Trigonal Mo4Rh7Pt from first principles

Mo4Rh7Pt was built from Mo4Ru7Pt (P3m1; itself made from Ru by substitution) by replacing Ru by Rh.

We optimised the atoms and lattice with plane-wave PBE in VASP, keeping the symmetry. We then ran r2SCAN (Quantum ESPRESSO) on the result. For comparison we relaxed it with the machine-learned potential PET-OMat-S.

Computing times, on virtual CPUs of a shared server
Method | k-points | One run
PBE (VASP) | 13×13×1 | not given
r2SCAN (Quantum ESPRESSO) | 13×13×1 | 11 min on 16 CPUs
PET-OMat-S | n/a | under 1 s on 1 CPU
One run is the wall time to compute the 12-atom cell from scratch, at fixed geometry with those k-points, plus any analysis of its bands, orbitals and charges, which differs between methods.

The density of states is a broadened average over interpolated bands, and can be 20% or more from the value at the Fermi level itself.

Property | Method and value
Formation energy (eV/atom) | PBE gives −0.081, PET-OMat-S gives −0.093
Volume per atom (Å³) | PBE gives 14.78, PET-OMat-S gives 14.75
Density of states within 0.4 eV of E_F (states/eV per atom) | r2SCAN gives 1.00

It has no band gap in PBE, and the states at the Fermi level are mainly Rh d and Mo d.

At 0 K, PET-OMat-S finds it unstable, with imaginary vibration at the zone centre (down to 37i cm⁻¹).

The crystal is trigonal (P3m1). Its primitive cell in fractional coordinates:
a, b, c = 2.767, 2.767, 26.742 Å; α, β, γ = 90°, 90°, 120°
Mo 0.3333 0.6667 0.2028
Mo 0.6667 0.3333 0.2958
Mo 0.6667 0.3333 0.629
Mo 0.6667 0.3333 0.9562
Rh 0.3333 0.6667 0.0367
Rh 0.6667 0.3333 0.1234
Rh 0.3333 0.6667 0.3752
Rh 0.6667 0.3333 0.4585
Rh 0.3333 0.6667 0.7084
Rh 0.6667 0.3333 0.7922
Rh 0.3333 0.6667 0.876
Pt 0.3333 0.6667 0.5458